Computed properties of Rb2KNaAu4Se2S2 (Imm2)

Rb2KNaAu4Se2S2 was built from RbKAu2S2 (Amm2) by replacing 50% of the S by Se in an ordered pattern, then replacing 50% of the K by Na in an ordered pattern.

Our DFT code relaxed the cell in HSE06, with our DFT code's soft PAW datasets, plane waves to 420 eV, Gaussian smearing of 0.02 eV. That geometry also served for rSCAN (GPAW). A copy was also relaxed with r2SCAN (our DFT code).

Computing times, on virtual CPUs of a shared AMD EPYC server
Method | k-points | One run
HSE06 (our DFT code) | 5×5×5 | 74 s on 8 CPUs
r2SCAN (our DFT code) | 5×5×5 | 2.5 min on 1 CPU
rSCAN (GPAW) | 5×5×5 | not given
TASK (VASP) | 5×5×5 | not given
PBE0 (our DFT code) | 3×3×3 | 1.9 min on 2 CPUs
One run is the wall time to compute the 12-atom cell from scratch, at fixed geometry with those k-points, plus any analysis of its bands, orbitals and charges, which differs between methods. Semilocal runs correct the energies, forces and stresses of PBE0 (our DFT code) for a coarse k-mesh, and a single run's time leaves them out.

A machine-learned potential finds that this structure, once disturbed, distorts and gains at least 8 meV per atom. The formation energy's elemental references include the S8 molecule.

Method | Band gap (eV) | Formation energy (eV/atom) | Volume per atom (Å³) | Harmonic-mean electron mass (m_e)
HSE06 | 2.58 | −0.773 | 31.29 | n/a
r2SCAN | 2.08 | −0.815 | 29.68 | 0.416
rSCAN | 2.04 | n/a | n/a | n/a

In HSE06 the gap is indirect. Local-orbital PBEsol+D3 in the program SIESTA disagrees on the volume per atom, giving 26.59 Å³. TASK in the program VASP disagrees on the harmonic-mean electron mass, giving 0.531 m_e. The machine-learned potential SevenNet-0 has no result, as it relaxes the crystal to another structure.

At 0 K, HSE06 finds it unstable, with imaginary vibration at the zone centre (down to 79i cm⁻¹).

The crystal is orthorhombic (Imm2). Its primitive cell in fractional coordinates:
a, b, c = 6.552, 8.669, 8.558 Å; α, β, γ = 59.57°, 67.49°, 90°
Se 0.998 0.413 0.0039
Se 0.502 0.917 0.9961
S 0.25 0.0551 0.5
S 0.75 0.5636 0.5
Na 0.25 0.5766 0.5
K 0.75 0.02 0.5
Rb 0.0106 0.0048 0.9789
Rb 0.4894 0.4837 0.0211
Au 0.1259 0.7428 0.7481
Au 0.6274 0.2505 0.7451
Au 0.3741 0.9909 0.2519
Au 0.8726 0.4957 0.2549